CaAs2 (P21/m)

The starting structure is a calculated one from the Alexandria database (agm002141067).

How was it computed?
r2SCAN: meta-GGA DFT (VASP), gave the structure
PBEsol: plane-wave DFT (VASP), relaxed for itself
SevenNet-0: machine-learned potential, relaxed for itself

Computing times, on virtual CPUs of a shared AMD EPYC server
Method | k-points | One run
r2SCAN (VASP) | 6×7×3 | not given
r2SCAN (GPAW) | 6×7×3 | 2.4 min on 2 CPUs
PBEsol (VASP) | 6×7×3 | not given
SCAN (VASP) | 6×7×3 | not given
HLE17 (VASP) | 6×7×3 | not given
HSE06 (VASP) | 4×4×2 | not given
SevenNet-0 | n/a | under 1 s on 1 CPU
One run is the wall time to compute the 6-atom cell from scratch, at fixed geometry with those k-points, plus any analysis of its bands, orbitals and charges, which differs between methods.

Where are the atoms?
data_CaAs2
_symmetry_space_group_name_H-M 'P21/m'
_symmetry_Int_Tables_number 11
_cell_length_a 4.428
_cell_length_b 3.771
_cell_length_c 8.422
_cell_angle_alpha 90
_cell_angle_beta 98.72
_cell_angle_gamma 90
loop_
_atom_site_label
_atom_site_fract_x
_atom_site_fract_y
_atom_site_fract_z
Ca1 0.1141 0.75 0.2224
As1 0.5697 0.25 0.0995
As2 0.3243 0.25 0.5199

What is known of its stability?
At 0 K, PBEsol finds no imaginary vibration at the zone centre.

What does the calculation predict?
Formation energy (eV/atom): r2SCAN gives −0.865, PBEsol gives −0.755, SevenNet-0 gives −0.749
Volume per atom (Å³): r2SCAN gives 23.17, PBEsol gives 22.07, SevenNet-0 gives 23.64
Bulk modulus (GPa): PBEsol gives 51, SevenNet-0 gives 41
Shear modulus (GPa): PBEsol gives 31, SevenNet-0 gives 19
Debye temperature from elasticity (K): PBEsol gives 300, SevenNet-0 gives 239
Highest TO phonon at Γ (cm⁻¹): PBEsol gives 246, SevenNet-0 gives 232

It has no band gap in r2SCAN.